Trigonal Sr3ScCrO6 from first principles

The starting structure is a calculated one from the Materials Cloud three-dimensional crystals database, as copied in the data set Massive Atomic Diversity.

The geometry is from HSE06 (our DFT code, 420 eV cutoff) under symmetry constraints. Values from the machine-learned potential MACE-MPA-0+D3(BJ) and PBEsol (our DFT code) follow a separate relaxation.

Computing times, on virtual CPUs of a shared AMD EPYC server
Method | k-points | One run
HSE06 (our DFT code) | 3×3×3 | 1.9 min on 4 CPUs
HSE06 (VASP) | 2×2×2 | not given
PBEsol (our DFT code) | 3×3×3 | 64 s on 1 CPU
r2SCAN (our DFT code) | 3×3×3 | 53 s on 2 CPUs
rSCAN (VASP) | 3×3×3 | not given
MGGAC (VASP) | 3×3×3 | not given
HISS (our DFT code) | 2×2×2 | 89 s on 2 CPUs
MACE-MPA-0+D3(BJ) | n/a | under 1 s on 1 CPU
PBEsol+DMFT (w2dynamics) | 6×6×6 | not given
One run is the wall time to compute the 22-atom cell from scratch, at fixed geometry with those k-points, plus any analysis of its bands, orbitals and charges, which differs between methods. Semilocal runs correct the energies, forces and stresses of HSE06 (VASP) for a coarse k-mesh, and a single run's time leaves them out. DMFT's k-points and times are for primitive cells, which can have fewer atoms, and one run covers its bands and all the iterations of its loop.

HSE06 often misses the gap of magnetic compounds like this one. Bulk Sr3ScCrO6 was computed with parallel spins. At its relaxed geometry under PBEsol, one antiparallel start ends about 25 meV per magnetic atom lower, so the moment, gap and stability given are not the ground state's.

Formation energy (eV/atom): HSE06 gives −2.979, PBEsol gives −2.917
Bulk modulus (GPa): MACE-MPA-0+D3(BJ) gives 112, PBEsol gives 123
Shear modulus (GPa): MACE-MPA-0+D3(BJ) gives 65, PBEsol gives 73

At 0 K, PBEsol finds no imaginary vibration at the zone centre.

Trigonal, R-3c (No. 167, hexagonal axes), with a = 9.687 Å, c = 10.903 Å
O 36f (0.1692, 0.0194, 0.1154)
Sc 6a (0, 0, 1/4)
Cr 6b (0, 0, 0)
Sr 18e (0, 0.3653, 1/4)

Sr has 8 O at 2.48 to 2.72 Å.